Orthorhombic Li12As2BiP from first principles

Li12As2BiP was modelled from Li6AsSb (P-6m2) by replacing Sb by Bi, then replacing 50% of the Bi by P in an ordered pattern.

We optimised the atoms and lattice with plane-wave PBEsol in Quantum ESPRESSO, keeping the symmetry. We then ran the hybrid HSE06 (VASP) on the result. For comparison we relaxed it with the machine-learned potential SevenNet-0.

Computing times, on virtual CPUs of a shared Intel Xeon server
Method | k-points | One run
PBEsol (Quantum ESPRESSO) | 5×5×5 | 3.7 min on 8 CPUs
r2SCAN (VASP) | 5×5×5 | not given
B1WC (VASP) | 3×3×3 | not given
HSE06 (VASP) | 3×3×3 | not given
SevenNet-0 | n/a | under 1 s on 1 CPU
One run is the wall time to compute the 16-atom cell from scratch, at fixed geometry with those k-points, plus any analysis of its bands, orbitals and charges, which differs between methods.

Spin-orbit coupling is left out of the properties listed below, though the crystal holds Bi. The formation energy's elemental references include orthorhombic P.

Band gap (eV): PBEsol gives 0.27, HSE06 gives 0.83
Formation energy (eV/atom): PBEsol gives −0.654, SevenNet-0 gives −0.622
Volume per atom (Å³): PBEsol gives 16.52, SevenNet-0 gives 17.22
Bulk modulus (GPa): SevenNet-0 gives 37

At 0 K, SevenNet-0 finds it unstable, with imaginary vibration in a supercell of 32 atoms (down to 48i cm⁻¹). Its PBEsol energy of mixing from Li6AsBi and Li6AsP in the P-6m2 structure is +4 meV/atom.

data_Li12As2BiP
_symmetry_space_group_name_H-M 'Imm2'
_symmetry_Int_Tables_number 44
_cell_length_a 4.406
_cell_length_b 15.701
_cell_length_c 7.642
_cell_angle_alpha 90
_cell_angle_beta 90
_cell_angle_gamma 90
loop_
_atom_site_label
_atom_site_fract_x
_atom_site_fract_y
_atom_site_fract_z
Li1 0 0 0.9768
Li2 0 0.5 0.0183
Li3 0 0.2496 0.9995
Li4 0 0.1621 0.6712
Li5 0 0.3241 0.664
Li6 0 0.4163 0.3266
Li7 0 0.0855 0.3433
As1 0 0.2524 0.3325
P1 0 0 0.6619
Bi1 0.5 0 0.1688